Relaxed structures: BiAlTe3

Films of BiAlTe3 were cut with (001), (010) or (110) faces. Each has the bulk's composition, and bare surfaces. Indices refer to the conventional cell of the ordered crystal (P21/m). The in-plane lattice was held at the bulk's, and all atoms relaxed.

BiAlTe3 (P21/m), relaxed in HSE06:
{"group": "P2_1/m", "cell": {"a": 8.348, "b": 4.174, "c": 10.931, "beta": 91.75}, "sites": [["Al", "2e", 0.4577, 0.75, 0.6183], ["Bi", "2e", 0.2131, 0.75, 0.0629], ["Te", "2e", 0.0006, 0.25, 0.1743], ["Te", "2e", 0.2904, 0.25, 0.5271], ["Te", "2e", 0.4936, 0.25, 0.151]]}

BiAlTe3 (P21/m), relaxed in r2SCAN+D3(BJ)-ATM:
{"group": "P2_1/m", "cell": {"a": 8.235, "b": 4.154, "c": 10.807, "beta": 91.49}, "sites": [["Al", "2e", 0.4531, 0.75, 0.6164], ["Bi", "2e", 0.2116, 0.75, 0.0666], ["Te", "2e", 0.0074, 0.75, 0.8199], ["Te", "2e", 0.283, 0.25, 0.5236], ["Te", "2e", 0.4963, 0.25, 0.1513]]}

The (001) surface of BiAlTe3 (P21/m), 21.4 Å film, relaxed in HSE06:
20
Lattice="4.1739 0 0 0 8.3447 0 0 0 33.0157" pbc="T T F"
Bi 1.043 6.301 6.715
Te 3.13 3.97 7.204
Te 3.13 7.939 7.932
Al 3.13 3.645 9.737
Te 1.043 2.238 10.661
Te 3.13 5.719 11.413
Al 1.043 4.312 12.353
Te 1.043 8.098 14.612
Te 1.043 3.877 14.859
Bi 3.13 1.562 15.834
Bi 1.043 6.372 17.182
Te 3.13 4.057 18.157
Te 3.13 8.18 18.404
Al 3.13 3.622 20.662
Te 1.043 2.215 21.602
Te 3.13 5.696 22.354
Al 1.043 4.288 23.279
Te 1.043 8.34 25.084
Te 1.043 3.963 25.811
Bi 3.13 1.632 26.301

The (001) surface of BiAlTe3 (P21/m), 21.4 Å film, relaxed in PBEsol:
20
Lattice="4.1406 0 0 0 8.1664 0 0 0 33.0157" pbc="T T F"
Bi 1.035 6.491 7.029
Te 3.105 4.136 7.33
Te 3.105 8.076 8.367
Al 3.105 3.719 9.856
Te 1.035 2.271 10.754
Te 3.105 5.812 11.527
Al 1.035 4.363 12.439
Te 1.035 7.843 14.572
Te 1.035 3.826 14.931
Bi 3.105 1.514 15.809
Bi 1.035 6.25 17.207
Te 3.105 3.938 18.085
Te 3.105 8.088 18.444
Al 3.105 3.401 20.577
Te 1.035 1.953 21.488
Te 3.105 5.493 22.261
Al 1.035 4.045 23.16
Te 1.035 7.854 24.649
Te 1.035 3.629 25.686
Bi 3.105 1.273 25.986

The (001) surface of BiAlTe3 (P21/m), 21.4 Å film, relaxed in r2SCAN:
20
Lattice="4.1828 0 0 0 8.3396 0 0 0 33.0157" pbc="T T F"
Bi 1.046 6.327 6.729
Te 3.137 3.971 7.202
Te 3.137 7.992 7.94
Al 3.137 3.628 9.734
Te 1.046 2.214 10.665
Te 3.137 5.729 11.393
Al 1.046 4.317 12.335
Te 1.046 8.071 14.586
Te 1.046 3.883 14.841
Bi 3.137 1.558 15.812
Bi 1.046 6.371 17.203
Te 3.137 4.046 18.174
Te 3.137 8.198 18.429
Al 3.137 3.612 20.681
Te 1.046 2.2 21.622
Te 3.137 5.715 22.351
Al 1.046 4.301 23.282
Te 1.046 8.277 25.076
Te 1.046 3.958 25.814
Bi 3.137 1.602 26.287

The (001) surface of BiAlTe3 (P21/m), 21.4 Å film, relaxed in r2SCAN+D3(BJ)-ATM:
20
Lattice="4.154 0 0 0 8.2326 0 0 0 33.0157" pbc="T T F"
Bi 1.039 6.265 6.842
Te 3.116 3.9 7.282
Te 3.116 7.918 8.082
Al 3.116 3.557 9.812
Te 1.039 2.144 10.758
Te 3.116 5.689 11.43
Al 1.039 4.279 12.377
Te 1.039 7.934 14.565
Te 1.039 3.845 14.873
Bi 3.116 1.528 15.801
Bi 1.039 6.299 17.215
Te 3.116 3.982 18.142
Te 3.116 8.126 18.451
Al 3.116 3.548 20.639
Te 1.039 2.138 21.586
Te 3.116 5.683 22.258
Al 1.039 4.271 23.204
Te 1.039 8.142 24.933
Te 1.039 3.927 25.734
Bi 3.116 1.563 26.174

The (010) surface of BiAlTe3 (P21/m), 12.4 Å film, relaxed in HSE06:
30
Lattice="10.9276 0.291 0 0.0652 8.3479 0 0 0 23.3494" pbc="T T F"
Te 9.678 3.475 5.847
Bi 0.875 5.163 6.55
Te 9.511 7.079 6.982
Te 6.105 1.808 7.143
Al 7.768 3.758 7.632
Bi 10.565 1.125 8.236
Te 5.877 5.627 8.204
Al 4.524 3.349 8.495
Te 2.256 7.759 8.515
Te 1.908 3.597 8.842
Te 9.106 4.105 9.99
Al 6.653 4.624 10.546
Te 9.233 8.386 10.716
Bi 0.867 6.511 10.79
Te 5.206 2.406 10.944
Te 5.786 6.233 12.405
Te 1.76 0.253 12.633
Bi 10.126 2.128 12.559
Al 4.34 4.015 12.803
Te 1.887 4.534 13.359
Te 9.085 5.042 14.507
Te 8.737 0.88 14.835
Al 6.469 5.29 14.854
Te 5.116 3.012 15.145
Bi 0.428 7.514 15.113
Al 3.225 4.881 15.718
Te 4.887 6.831 16.206
Te 1.482 1.56 16.368
Bi 10.117 3.476 16.799
Te 1.315 5.164 17.503

The (010) surface of BiAlTe3 (P21/m), 12.4 Å film, relaxed in r2SCAN:
30
Lattice="10.9309 0.2672 0 0.0472 8.342 0 0 0 23.3494" pbc="T T F"
Te 9.796 3.254 5.93
Bi 1.019 5.128 6.657
Te 9.577 6.962 6.943
Te 6.178 1.535 7.29
Al 7.825 3.532 7.657
Te 5.922 5.426 8.121
Bi 10.629 1.031 8.221
Te 2.337 7.658 8.382
Al 4.589 3.146 8.569
Te 1.986 3.476 8.954
Te 9.134 4.052 10.025
Al 6.665 4.578 10.54
Bi 0.967 6.54 10.833
Te 9.206 8.201 10.763
Te 5.281 2.335 11.075
Te 5.697 6.274 12.274
Bi 10.012 2.069 12.516
Te 1.772 0.409 12.586
Al 4.313 4.031 12.809
Te 1.844 4.558 13.325
Te 8.992 5.133 14.395
Al 6.389 5.464 14.78
Te 8.641 0.951 14.967
Bi 0.349 7.578 15.129
Te 5.056 3.183 15.228
Al 3.153 5.077 15.692
Te 4.8 7.074 16.059
Te 1.401 1.647 16.407
Bi 9.959 3.481 16.692
Te 1.182 5.355 17.419

The (010) surface of BiAlTe3 (P21/m), 12.4 Å film, relaxed in r2SCAN+D3(BJ)-ATM:
30
Lattice="10.8043 0.2409 0 0.0291 8.2342 0 0 0 23.3494" pbc="T T F"
Te 9.755 3.111 5.962
Bi 1.115 5.054 6.717
Te 9.508 6.793 6.97
Te 6.166 1.382 7.38
Al 7.781 3.413 7.676
Te 5.864 5.292 8.104
Bi 10.543 0.984 8.253
Te 2.382 7.569 8.371
Al 4.572 3.005 8.626
Te 1.99 3.4 9.04
Te 9.075 3.996 10.039
Al 6.601 4.511 10.544
Bi 0.989 6.458 10.846
Te 9.067 7.997 10.798
Te 5.278 2.248 11.142
Te 5.556 6.227 12.207
Bi 9.844 2.017 12.503
Te 1.767 0.478 12.552
Al 4.233 3.964 12.805
Te 1.759 4.479 13.31
Te 8.843 5.075 14.309
Al 6.261 5.47 14.723
Te 8.452 0.906 14.979
Bi 0.291 7.491 15.097
Te 4.969 3.183 15.246
Al 3.052 5.062 15.673
Te 4.668 7.093 15.97
Te 1.325 1.682 16.379
Bi 9.719 3.421 16.632
Te 1.079 5.364 17.388

The (110) surface of BiAlTe3 (P21/m), 11.1 Å film, relaxed in HSE06:
30
Lattice="10.9274 0.2595 0 0.0652 9.333 0 0 0 23.8497" pbc="T T F"
Te 5.447 1.465 6.519
Te 9.575 3.332 6.538
Te 1.671 8.785 6.834
Al 7.242 2.96 7.429
Bi 0.453 6.625 8.23
Bi 10.908 1.57 8.462
Al 4.391 2.353 8.708
Te 2.062 3.425 8.876
Te 8.992 8.288 9.194
Te 6.056 4.42 9.268
Te 5.257 0.494 10.473
Te 1.786 7.057 10.816
Al 6.726 2.627 11.106
Te 9.263 2.47 11.185
Bi 10.21 8.763 11.856
Bi 0.712 4.438 11.994
Al 4.131 1.242 12.744
Te 1.593 1.398 12.664
Te 9.136 6.144 13.034
Te 5.6 3.375 13.376
Te 4.866 8.782 14.581
Te 1.93 4.914 14.656
Te 8.795 0.444 14.974
Al 6.465 1.516 15.141
Bi 10.876 2.558 15.388
Bi 10.469 6.577 15.62
Al 3.614 0.909 16.421
Te 9.251 4.417 17.016
Te 1.282 0.536 17.311
Te 5.41 2.403 17.331

The (110) surface of BiAlTe3 (P21/m), 11.1 Å film, relaxed in PBEsol:
30
Lattice="10.7081 0.002 0 -0.1517 9.1549 0 0 0 23.8497" pbc="T T F"
Te 5.364 1.52 6.586
Te 9.435 3.47 6.637
Te 1.66 8.709 6.976
Al 7.121 3.043 7.564
Bi 0.369 6.478 8.267
Bi 10.606 1.337 8.374
Al 4.269 2.335 8.78
Te 1.957 3.433 9.074
Te 8.601 7.869 9.067
Te 5.896 4.43 9.43
Te 5.082 0.361 10.422
Te 1.642 7.015 10.897
Te 9.082 2.223 11.053
Al 6.541 2.486 11.114
Bi 9.747 8.346 11.8
Bi 0.656 4.354 12.05
Al 4.014 1.059 12.736
Te 1.474 1.321 12.797
Te 8.761 5.685 12.953
Te 5.473 3.184 13.427
Te 4.508 8.269 14.42
Te 8.599 0.112 14.776
Te 1.803 4.83 14.783
Al 6.287 1.209 15.07
Bi 10.657 2.209 15.476
Bi 10.035 6.222 15.583
Al 3.435 0.501 16.286
Te 8.744 3.99 16.873
Te 1.121 0.075 17.213
Te 5.192 2.024 17.264

The (110) surface of BiAlTe3 (P21/m), 11.1 Å film, relaxed in r2SCAN:
30
Lattice="10.9309 0.2384 0 0.0472 9.3319 0 0 0 23.8497" pbc="T T F"
Te 5.444 1.479 6.507
Te 9.558 3.383 6.525
Te 1.679 8.772 6.825
Al 7.224 3.004 7.412
Bi 0.454 6.599 8.218
Bi 10.872 1.539 8.421
Al 4.393 2.35 8.711
Te 2.056 3.403 8.903
Te 8.961 8.244 9.15
Te 6.041 4.442 9.28
Te 5.256 0.474 10.47
Te 1.793 7.065 10.823
Te 9.261 2.464 11.146
Al 6.719 2.624 11.1
Bi 10.176 8.743 11.839
Bi 0.724 4.436 12.011
Al 4.134 1.223 12.75
Te 1.592 1.383 12.704
Te 9.108 6.114 13.026
Te 5.597 3.373 13.38
Te 4.86 8.738 14.57
Te 1.939 4.936 14.7
Te 8.797 0.444 14.947
Al 6.46 1.498 15.139
Bi 10.912 2.547 15.429
Bi 10.447 6.58 15.632
Al 3.63 0.844 16.438
Te 9.221 4.407 17.025
Te 1.295 0.465 17.325
Te 5.409 2.368 17.343

The (110) surface of BiAlTe3 (P21/m), 11.1 Å film, relaxed in r2SCAN+D3(BJ)-ATM:
30
Lattice="10.8044 0.2152 0 0.0292 9.2228 0 0 0 23.8497" pbc="T T F"
Te 9.473 3.429 6.53
Te 5.429 1.424 6.552
Te 1.664 8.61 6.795
Al 7.156 3.02 7.44
Bi 0.44 6.454 8.23
Bi 10.721 1.459 8.36
Al 4.356 2.291 8.739
Te 2.018 3.315 8.976
Te 8.797 8.058 9.124
Te 5.939 4.434 9.298
Te 5.211 0.42 10.493
Te 1.786 7.009 10.82
Te 9.172 2.437 11.066
Al 6.636 2.6 11.092
Bi 10.014 8.614 11.802
Bi 0.736 4.391 12.048
Al 4.084 1.182 12.757
Te 1.549 1.345 12.784
Te 8.964 5.995 13.03
Te 5.51 3.363 13.357
Te 4.811 8.571 14.551
Te 1.953 4.947 14.725
Te 8.703 0.467 14.873
Al 6.365 1.491 15.111
Bi 10.804 2.539 15.49
Bi 10.31 6.551 15.619
Al 3.565 0.762 16.409
Te 9.086 4.395 17.055
Te 1.247 0.353 17.32
Te 5.292 2.358 17.297
